Relaxed structures: K5CuSb2

In strained K5CuSb2, one Sb atom in 8 was replaced by S, Ge or Sn. All runs used one cell of 32 atoms, in which the atoms and the lattice normal to the strained plane relaxed.

K5CuSb2 (R-3m), under +1.2% of biaxial strain in the (0001) plane (on the ordered crystal's own axes), relaxed in PBEsol:
{"group": "R-3m", "cell": {"a": 5.961, "c": 27.791}, "sites": [["Cu", "3a", 0, 0, 0], ["K", "3b", 0, 0, 0.5], ["K", "6c", 0, 0, 0.2171], ["K", "6c", 0, 0, 0.3648], ["Sb", "6c", 0, 0, 0.0888]]}

S substituting for Sb in K5CuSb2 (R-3m), under +1.2% of biaxial strain in the (0001) plane (on the ordered crystal's own axes), 1 in 8, relaxed in PBEsol:
{"group": "R3m", "cell": {"a": 11.922, "c": 27.638}, "sites": [["Cu", "3a", 0, 0, 0.0112], ["Cu", "9b", 0.1684, 0.3369, 0.3333], ["K", "3a", 0, 0, 0.2072], ["K", "3a", 0, 0, 0.3635], ["K", "3a", 0, 0, 0.4931], ["K", "3a", 0, 0, 0.6301], ["K", "3a", 0, 0, 0.7734], ["K", "9b", 0.0069, 0.5034, 0.2188], ["K", "9b", 0.0192, 0.5096, 0.7822], ["K", "9b", 0.0275, 0.5137, 0.5045], ["K", "9b", 0.168, 0.3359, 0.6968], ["K", "9b", 0.1739, 0.3478, 0.9681], ["S", "3a", 0, 0, 0.0892], ["Sb", "3a", 0, 0, 0.9217], ["Sb", "9b", 0.0021, 0.5011, 0.0896], ["Sb", "9b", 0.0043, 0.5021, 0.9102]]}

Ge substituting for Sb in K5CuSb2 (R-3m), under +1.2% of biaxial strain in the (0001) plane (on the ordered crystal's own axes), 1 in 8, spin-polarized, relaxed in PBEsol:
{"group": "R3m", "cell": {"a": 11.922, "c": 27.737}, "sites": [["Cu", "3a", 0, 0, 0.0038], ["Cu", "9b", 0.167, 0.334, 0.3334], ["Ge", "3a", 0, 0, 0.0867], ["K", "3a", 0, 0, 0.2139], ["K", "3a", 0, 0, 0.3634], ["K", "3a", 0, 0, 0.4973], ["K", "3a", 0, 0, 0.6341], ["K", "3a", 0, 0, 0.7818], ["K", "9b", 0.0015, 0.5008, 0.2175], ["K", "9b", 0.0056, 0.5028, 0.5014], ["K", "9b", 0.0073, 0.5036, 0.7823], ["K", "9b", 0.1669, 0.3338, 0.9695], ["K", "9b", 0.1671, 0.3342, 0.6976], ["Sb", "3a", 0, 0, 0.9132], ["Sb", "9b", 0.0007, 0.5004, 0.9112], ["Sb", "9b", 0.0014, 0.5007, 0.0891]]}

Sn substituting for Sb in K5CuSb2 (R-3m), under +1.2% of biaxial strain in the (0001) plane (on the ordered crystal's own axes), 1 in 8, spin-polarized, relaxed in PBEsol:
{"group": "R3m", "cell": {"a": 11.922, "c": 27.937}, "sites": [["Cu", "3a", 0, 0, 0.9972], ["Cu", "9b", 0.1667, 0.3335, 0.3338], ["K", "3a", 0, 0, 0.218], ["K", "3a", 0, 0, 0.365], ["K", "3a", 0, 0, 0.4999], ["K", "3a", 0, 0, 0.634], ["K", "3a", 0, 0, 0.7809], ["K", "9b", 0.0004, 0.5002, 0.2172], ["K", "9b", 0.0018, 0.5009, 0.6363], ["K", "9b", 0.0035, 0.5017, 0.364], ["K", "9b", 0.0036, 0.5018, 0.5008], ["K", "9b", 0.167, 0.3339, 0.1171], ["Sb", "3a", 0, 0, 0.9084], ["Sb", "9b", 0.0014, 0.5007, 0.0889], ["Sb", "9b", 0.1673, 0.3346, 0.2455], ["Sn", "3a", 0, 0, 0.0862]]}
